Relaxed structures: SnGeO4

Films of SnGeO4 with (001) faces were cut to different thicknesses. Each has the bulk's composition, and bare surfaces. The in-plane lattice was held at the bulk's, and all atoms relaxed.

The (001) surface of SnGeO4 (P-421m), 6.1 Å film, relaxed in PBEsol (VASP):
12
Lattice="4.5983 0 0 0 4.5983 0 0 0 17.5108" pbc="T T F"
O 1.125 1.174 6.229
O 3.473 3.424 6.229
Ge 2.299 0 6.847
Sn 0 2.299 7.569
O 3.217 0.918 8.075
O 1.381 3.68 8.075
O 0.918 1.381 9.435
O 3.68 3.217 9.435
Sn 2.299 0 9.942
Ge 0 2.299 10.664
O 3.424 1.125 11.282
O 1.174 3.473 11.282

The (001) surface of SnGeO4 (P-421m), 12.2 Å film, relaxed in PBEsol (VASP):
24
Lattice="4.5983 0 0 0 4.5983 0 0 0 23.6271" pbc="T T F"
O 1.402 0.897 6.396
O 3.196 3.701 6.396
Sn 0 2.299 6.663
Ge 2.299 0 7.886
O 3.646 1.346 8.131
O 0.953 3.252 8.131
O 1.365 0.934 9.387
O 3.234 3.664 9.387
Ge 0 2.299 9.557
Sn 2.299 0 10.948
O 3.741 1.442 10.984
O 0.857 3.156 10.984
O 1.442 0.857 12.643
O 3.156 3.741 12.643
Sn 0 2.299 12.679
Ge 2.299 0 14.07
O 3.664 1.365 14.24
O 0.934 3.234 14.24
O 1.346 0.953 15.496
O 3.252 3.646 15.496
Ge 0 2.299 15.741
Sn 2.299 0 16.964
O 3.701 1.402 17.231
O 0.897 3.196 17.231

The (001) surface of SnGeO4 (P-421m), 18.3 Å film, relaxed in PBEsol (VASP):
36
Lattice="4.5983 0 0 0 4.5983 0 0 0 29.7434" pbc="T T F"
O 1.403 0.896 6.395
O 3.195 3.702 6.395
Sn 0 2.299 6.653
Ge 2.299 0 7.894
O 3.647 1.348 8.125
O 0.951 3.25 8.125
O 1.367 0.932 9.391
O 3.231 3.667 9.391
Ge 0 2.299 9.541
Sn 2.299 0 10.967
O 3.74 1.441 10.968
O 0.858 3.157 10.968
Sn 0 2.299 12.641
O 1.445 0.854 12.663
O 3.153 3.744 12.663
Ge 2.299 0 14.13
O 3.675 1.376 14.215
O 0.924 3.223 14.215
O 1.376 0.924 15.529
O 3.223 3.675 15.529
Ge 0 2.299 15.614
Sn 2.299 0 17.103
O 3.744 1.445 17.08
O 0.854 3.153 17.08
O 1.441 0.858 18.775
Sn 0 2.299 18.776
O 3.157 3.74 18.775
Ge 2.299 0 20.203
O 3.667 1.367 20.353
O 0.932 3.231 20.353
O 1.348 0.951 21.619
O 3.25 3.647 21.619
Ge 0 2.299 21.849
Sn 2.299 0 23.091
O 3.702 1.403 23.349
O 0.896 3.195 23.349
